Relaxed structures: Co2MnGa

Films of Co2MnGa with (110) faces were cut to different thicknesses. Each has the bulk's composition, and bare surfaces. The in-plane lattice was held at the bulk's, and all atoms relaxed.

The (110) surface of Co2MnGa (Fm-3m), 4.0 Å film, spin-polarized, relaxed in PBEsol:
8
Lattice="3.9833 0 0 0 5.6332 0 0 0 14.99" pbc="T T F"
Ga 1.992 2.817 6.283
Mn 1.992 0 6.382
Co 0 1.459 6.687
Co 0 4.174 6.687
Co 1.992 1.358 8.303
Co 1.992 4.276 8.303
Mn 0 2.817 8.608
Ga 0 0 8.707

The (110) surface of Co2MnGa (Fm-3m), 6.0 Å film, spin-polarized, relaxed in PBEsol:
12
Lattice="3.9833 0 0 0 5.6332 0 0 0 16.9801" pbc="T T F"
Ga 1.992 2.817 6.361
Mn 1.992 0 6.518
Co 0 1.465 6.591
Co 0 4.168 6.591
Ga 0 0 8.49
Co 1.992 1.448 8.49
Mn 0 2.817 8.49
Co 1.992 4.185 8.49
Co 0 1.465 10.389
Co 0 4.168 10.389
Mn 1.992 0 10.462
Ga 1.992 2.817 10.619

The (110) surface of Co2MnGa (Fm-3m), 8.0 Å film, spin-polarized, relaxed in PBEsol:
16
Lattice="3.9833 0 0 0 5.6332 0 0 0 18.9701" pbc="T T F"
Ga 1.992 2.817 6.352
Mn 1.992 0 6.486
Co 0 1.453 6.607
Co 0 4.18 6.607
Ga 0 0 8.526
Co 1.992 1.419 8.459
Mn 0 2.817 8.507
Co 1.992 4.215 8.459
Ga 1.992 2.817 10.444
Mn 1.992 0 10.464
Co 0 1.398 10.511
Co 0 4.235 10.511
Co 1.992 1.363 12.363
Co 1.992 4.27 12.363
Mn 0 2.817 12.484
Ga 0 0 12.619
